Relaxed structures: InNbCSn

In InNbCSn at 0.5 GPa, every In atom was replaced by Ti, Sb or Au. Each began in the structure of InNbCSn, and the atoms and the lattice relaxed at 0.5 GPa within its symmetry.

TiNbCSn (P3m1), at 0.5 GPa, relaxed in PBE (GPAW):
{"group": "P3m1", "cell": {"a": 3.259, "c": 7.901}, "sites": [["C", "1b", "1/3", "2/3", 0.8691], ["Nb", "1b", "1/3", "2/3", 0.6186], ["Sn", "1c", "2/3", "1/3", 0.3138], ["Ti", "1c", "2/3", "1/3", 0.9485]]}

SbNbCSn (P3m1), at 0.5 GPa, relaxed in PBE (GPAW):
{"group": "P3m1", "cell": {"a": 3.282, "c": 8.965}, "sites": [["C", "1b", "1/3", "2/3", 0.8386], ["Nb", "1b", "1/3", "2/3", 0.6108], ["Sb", "1c", "2/3", "1/3", 0.9581], ["Sn", "1c", "2/3", "1/3", 0.3426]]}

AuNbCSn (P3m1), at 0.5 GPa, relaxed in PBE (GPAW) (doubtful):
{"group": "P3m1", "cell": {"a": 3.637, "c": 6.913}, "sites": [["Au", "1c", "2/3", "1/3", 0.9202], ["C", "1b", "1/3", "2/3", 0.8978], ["Nb", "1b", "1/3", "2/3", 0.6159], ["Sn", "1c", "2/3", "1/3", 0.3161]]}
